ZrRu3Si2 (P6/mmm)

This crystal was modelled from ZrCo3Si2 (P6/mmm) by replacing Co by Ru.

How was it computed?
We optimised the atoms and lattice with plane-wave PBEsol in our DFT code, keeping the symmetry. For comparison we relaxed it with the hybrid HSE06 (our DFT code), the machine-learned potential PET-OMat-S and r2SCAN (our DFT code).

Computing times, on virtual CPUs of a shared AMD EPYC server
Method | k-points | One run
PBEsol (our DFT code) | 9×9×11 | 22 s on 1 CPU
r2SCAN (our DFT code) | 9×9×11 | 23 s on 1 CPU
HSE06 (our DFT code) | 7×7×9 | 38 s on 4 CPUs
HISS (our DFT code) | 7×7×9 | 43 s on 4 CPUs
RPA@r2SCAN (VASP) | n/a | not given
PET-OMat-S | n/a | under 1 s on 1 CPU
PBEsol+DMFT (w2dynamics) | 16×12×12 | not given
One run is the wall time to compute the 6-atom cell from scratch, at fixed geometry with those k-points, plus any analysis of its bands, orbitals and charges, which differs between methods. The RPA's time for a cell covers about twenty starts of its program, on the primitive cell and several k-meshes, which count as one run. DMFT's k-points and times are for primitive cells, which can have fewer atoms, and one run covers its bands and all the iterations of its loop.

A machine-learned potential finds that this structure, once disturbed, distorts and gains at least 52 meV per atom. HSE06 tends to make a metal's bands too wide and its moments too large, so a GGA is often nearer to measurement. The density of states is a broadened average over interpolated bands, and can be 20% or more from the value at the Fermi level itself.

Where are the atoms?
The crystal is hexagonal, P6/mmm (No. 191), with a = 5.368 Å, c = 3.619 Å. Its sites are Si 2c (1/3, 2/3, 0); Ru 3g (0, 1/2, 1/2); Zr 1a (0, 0, 0).

What does the calculation predict?
Formation energy (eV/atom): PBEsol gives −0.576, HSE06 gives −0.701, PET-OMat-S gives −0.525, r2SCAN gives −0.590
Volume per atom (Å³): PBEsol gives 15.05, HSE06 gives 15.02, PET-OMat-S gives 15.53, r2SCAN gives 15.23
Bulk modulus (GPa): PBEsol gives 227, HSE06 gives 235, PET-OMat-S gives 201, r2SCAN gives 224
Density of states at E_F (states/eV per atom): PBEsol gives 0.74, HSE06 gives 0.46, r2SCAN gives 0.67
Shear modulus (GPa): PBEsol gives 109, HSE06 gives 118, PET-OMat-S gives 91, r2SCAN gives 107
Debye temperature from elasticity (K): PBEsol gives 489, HSE06 gives 507, PET-OMat-S gives 448, r2SCAN gives 485

It has no band gap in PBEsol, and the states at the Fermi level are mainly Ru d. It has none in HSE06 or HISS either. Dynamical mean-field theory (PBEsol+DMFT in w2dynamics; U = 4.7 eV and J = 0.62 eV on Ru d) describes the paramagnet at 600 K. Such results depend on U and J. The paramagnet is a Fermi liquid. It has a mass enhancement of 1.2 and no large unscreened d moment.

What is known of its stability?
At 0 K, PBEsol finds no imaginary vibration at the zone centre, though BEEF-vdW in the program VASP finds it unstable, with imaginary vibration at the zone centre (down to 36i cm⁻¹). The RPA's numerical error is about 5 meV per atom in a crystal with a clear gap and 15 in one without, or at times three times that, so it doesn't resolve smaller differences. In RPA@r2SCAN (VASP), at the PBEsol geometry and so with some strain energy, this crystal's formation energy from the elements is −0.500 eV/atom.